Relaxed structures: BaCu3O4

In BaCu3O4, one Ba atom in 4 was replaced by Y, Cs or Lu. All runs used one cell of 32 atoms, in which the atoms and the lattice relaxed.

BaCu3O4 (Cmmm), spin-polarized, relaxed in r2SCAN+D3(BJ):
{"group": "Cmmm", "cell": {"a": 5.5, "b": 10.957, "c": 3.892}, "sites": [["Ba", "2a", 0, 0, 0], ["Cu", "2c", 0, 0.5, 0.5], ["Cu", "4j", 0, 0.2472, 0.5], ["O", "8q", 0.2423, 0.372, 0.5]]}

Y substituting for Ba in BaCu3O4 (Cmmm), 1 in 4, spin-polarized, relaxed in r2SCAN:
{"group": "Fmmm", "cell": {"a": 7.466, "b": 10.945, "c": 21.93}, "sites": [["Ba", "4b", 0, 0, 0.5], ["Ba", "8c", 0, 0.25, 0.25], ["Cu", "8d", 0.25, 0, 0.25], ["Cu", "8e", 0.25, 0.25, 0], ["Cu", "16j", 0.25, 0.25, 0.1236], ["Cu", "16n", 0.2252, 0, 0.1234], ["O", "32p", 0.2125, 0.1231, 0.0606], ["O", "32p", 0.2453, 0.1215, 0.1846], ["Y", "4a", 0, 0, 0]]}

Y substituting for Ba in BaCu3O4 (Cmmm), 1 in 4, spin-polarized, relaxed in PBEsol (doubtful):
{"group": "Fmmm", "cell": {"a": 7.42, "b": 10.898, "c": 21.795}, "sites": [["Ba", "4b", 0, 0, 0.5], ["Ba", "8c", 0, 0.25, 0.25], ["Cu", "8d", 0.25, 0, 0.25], ["Cu", "8e", 0.25, 0.25, 0], ["Cu", "16j", 0.25, 0.25, 0.1232], ["Cu", "16n", 0.224, 0, 0.1233], ["O", "32p", 0.2136, 0.1212, 0.0605], ["O", "32p", 0.2443, 0.1217, 0.1844], ["Y", "4a", 0, 0, 0]]}

Cs substituting for Ba in BaCu3O4 (Cmmm), 1 in 4, spin-polarized, relaxed in r2SCAN:
{"group": "Fmmm", "cell": {"a": 8.291, "b": 10.942, "c": 21.901}, "sites": [["Ba", "4b", 0, 0, 0.5], ["Ba", "8c", 0, 0.25, 0.25], ["Cs", "4a", 0, 0, 0], ["Cu", "8d", 0.25, 0, 0.25], ["Cu", "8e", 0.25, 0.25, 0], ["Cu", "16j", 0.25, 0.25, 0.1275], ["Cu", "16n", 0.2345, 0, 0.3773], ["O", "32p", 0.2237, 0.1326, 0.434], ["O", "32p", 0.2427, 0.1214, 0.314]]}

Cs substituting for Ba in BaCu3O4 (Cmmm), 1 in 4, spin-polarized, relaxed in PBEsol (doubtful):
{"group": "Fmmm", "cell": {"a": 8.221, "b": 10.895, "c": 21.821}, "sites": [["Ba", "4b", 0, 0, 0.5], ["Ba", "8c", 0, 0.25, 0.25], ["Cs", "4a", 0, 0, 0], ["Cu", "8d", 0.25, 0, 0.25], ["Cu", "8e", 0.25, 0.25, 0], ["Cu", "16j", 0.25, 0.25, 0.1279], ["Cu", "16n", 0.2337, 0, 0.3777], ["O", "32p", 0.2245, 0.1328, 0.4339], ["O", "32p", 0.2409, 0.1215, 0.3141]]}

Lu substituting for Ba in BaCu3O4 (Cmmm), 1 in 4, spin-polarized, relaxed in r2SCAN:
{"group": "Fmmm", "cell": {"a": 7.42, "b": 10.928, "c": 21.9}, "sites": [["Ba", "4b", 0, 0, 0.5], ["Ba", "8c", 0, 0.25, 0.25], ["Cu", "8d", 0.25, 0, 0.25], ["Cu", "8e", 0.25, 0.25, 0], ["Cu", "16j", 0.25, 0.25, 0.1232], ["Cu", "16n", 0.2223, 0, 0.1231], ["Lu", "4a", 0, 0, 0], ["O", "32p", 0.2087, 0.1225, 0.0601], ["O", "32p", 0.2449, 0.1214, 0.1844]]}

Lu substituting for Ba in BaCu3O4 (Cmmm), 1 in 4, spin-polarized, relaxed in PBEsol (doubtful):
{"group": "Fmmm", "cell": {"a": 7.375, "b": 10.886, "c": 21.767}, "sites": [["Ba", "4b", 0, 0, 0.5], ["Ba", "8c", 0, 0.25, 0.25], ["Cu", "8d", 0.25, 0, 0.25], ["Cu", "8e", 0.25, 0.25, 0], ["Cu", "16j", 0.25, 0.25, 0.1228], ["Cu", "16n", 0.2213, 0, 0.123], ["Lu", "4a", 0, 0, 0], ["O", "32p", 0.2098, 0.1205, 0.0601], ["O", "32p", 0.244, 0.1216, 0.1842]]}

Lu substituting for Ba in BaCu3O4 (Cmmm), 1 in 4, spin-polarized, relaxed in r2SCAN+D3(BJ):
{"group": "Fmmm", "cell": {"a": 7.319, "b": 10.912, "c": 21.863}, "sites": [["Ba", "4b", 0, 0, 0.5], ["Ba", "8c", 0, 0.25, 0.25], ["Cu", "8d", 0.25, 0, 0.25], ["Cu", "8e", 0.25, 0.25, 0], ["Cu", "16j", 0.25, 0.25, 0.1232], ["Cu", "16n", 0.2226, 0, 0.1231], ["Lu", "4a", 0, 0, 0], ["O", "32p", 0.2093, 0.1225, 0.06], ["O", "32p", 0.2454, 0.1213, 0.1843]]}
